Relaxed structures: Sr3Fe2O6

Shear strain was applied to Sr3Fe2O6 between [001] and [110]. The strain is the decrease of the right angle between them, in hundredths of a radian. Only the atoms relaxed in the strained cells.

Sr3Fe2O6 (I4/mmm), spin-polarized, not the ground state, relaxed in HSE06:
{"group": "I4/mmm", "cell": {"a": 3.915, "c": 19.952}, "sites": [["Fe", "4e", 0, 0, 0.3969], ["O", "4e", 0, 0, 0.3033], ["O", "8g", 0, 0.5, 0.0847], ["Sr", "2a", 0, 0, 0], ["Sr", "4e", 0, 0, 0.1798]]}

Sr3Fe2O6 (I4/mmm), +1.5% shear strain between [001] and [110], spin-polarized, not the ground state, relaxed in r2SCAN:
{"group": "C2/m", "cell": {"a": 5.506, "b": 5.505, "c": 10.315, "beta": 104.62}, "sites": [["Fe", "4i", 0.1017, 0.5, 0.2026], ["O", "4i", 0.1945, 0.5, 0.3923], ["O", "8j", 0.1648, 0.2507, 0.8298], ["Sr", "2a", 0, 0, 0], ["Sr", "4i", 0.1788, 0, 0.3602]]}

Sr3Fe2O6 (I4/mmm), +1.5% shear strain between [001] and [110], spin-polarized, not the ground state, relaxed in PBEsol:
{"group": "C2/m", "cell": {"a": 5.404, "b": 5.404, "c": 10.266, "beta": 104.4}, "sites": [["Fe", "4i", 0.0989, 0.5, 0.1978], ["O", "4i", 0.1941, 0.5, 0.3914], ["O", "8j", 0.1647, 0.2507, 0.8291], ["Sr", "2a", 0, 0, 0], ["Sr", "4i", 0.1796, 0, 0.3618]]}

Sr3Fe2O6 (I4/mmm), +1.5% shear strain between [001] and [110], spin-polarized, not the ground state, relaxed in HSE06:
{"group": "C2/m", "cell": {"a": 5.537, "b": 5.536, "c": 10.313, "beta": 104.71}, "sites": [["Fe", "4i", 0.1041, 0.5, 0.2063], ["O", "4i", 0.1953, 0.5, 0.3935], ["O", "8j", 0.1649, 0.2507, 0.8305], ["Sr", "2a", 0, 0, 0], ["Sr", "4i", 0.1789, 0, 0.3597]]}

Sr3Fe2O6 (I4/mmm), +3% shear strain between [001] and [110], spin-polarized, not the ground state, relaxed in r2SCAN:
{"group": "C2/m", "cell": {"a": 5.506, "b": 5.505, "c": 10.276, "beta": 103.81}, "sites": [["Fe", "4i", 0.1022, 0.5, 0.2027], ["O", "4i", 0.1928, 0.5, 0.3924], ["O", "8j", 0.1647, 0.2514, 0.8298], ["Sr", "2a", 0, 0, 0], ["Sr", "4i", 0.1776, 0, 0.3603]]}

Sr3Fe2O6 (I4/mmm), +3% shear strain between [001] and [110], spin-polarized, not the ground state, relaxed in PBEsol:
{"group": "C2/m", "cell": {"a": 5.405, "b": 5.404, "c": 10.227, "beta": 103.6}, "sites": [["Fe", "4i", 0.099, 0.5, 0.1979], ["O", "4i", 0.1925, 0.5, 0.3915], ["O", "8j", 0.1647, 0.2514, 0.8291], ["Sr", "2a", 0, 0, 0], ["Sr", "4i", 0.1782, 0, 0.3618]]}

Sr3Fe2O6 (I4/mmm), +3% shear strain between [001] and [110], spin-polarized, not the ground state, relaxed in HSE06:
{"group": "C2/m", "cell": {"a": 5.537, "b": 5.536, "c": 10.274, "beta": 103.91}, "sites": [["Fe", "4i", 0.105, 0.5, 0.2064], ["O", "4i", 0.1939, 0.5, 0.3936], ["O", "8j", 0.1645, 0.2515, 0.8305], ["Sr", "2a", 0, 0, 0], ["Sr", "4i", 0.1779, 0, 0.3597]]}

Sr3Fe2O6 (I4/mmm), +4.5% shear strain between [001] and [110], spin-polarized, not the ground state, relaxed in r2SCAN:
{"group": "C2/m", "cell": {"a": 5.507, "b": 5.505, "c": 10.238, "beta": 103.01}, "sites": [["Fe", "4i", 0.1026, 0.5, 0.2028], ["O", "4i", 0.1911, 0.5, 0.3925], ["O", "8j", 0.1645, 0.2521, 0.8298], ["Sr", "2a", 0, 0, 0], ["Sr", "4i", 0.1763, 0, 0.3603]]}

Sr3Fe2O6 (I4/mmm), +4.5% shear strain between [001] and [110], spin-polarized, not the ground state, relaxed in PBEsol:
{"group": "C2/m", "cell": {"a": 5.406, "b": 5.404, "c": 10.189, "beta": 102.79}, "sites": [["Fe", "4i", 0.099, 0.5, 0.1981], ["O", "4i", 0.191, 0.5, 0.3915], ["O", "8j", 0.1648, 0.2521, 0.829], ["Sr", "2a", 0, 0, 0], ["Sr", "4i", 0.1768, 0, 0.3618]]}

Sr3Fe2O6 (I4/mmm), +4.5% shear strain between [001] and [110], spin-polarized, not the ground state, relaxed in HSE06:
{"group": "C2/m", "cell": {"a": 5.538, "b": 5.536, "c": 10.235, "beta": 103.1}, "sites": [["Fe", "4i", 0.106, 0.5, 0.2064], ["O", "4i", 0.1925, 0.5, 0.3936], ["O", "8j", 0.1641, 0.2522, 0.8304], ["Sr", "2a", 0, 0, 0], ["Sr", "4i", 0.1769, 0, 0.3597]]}
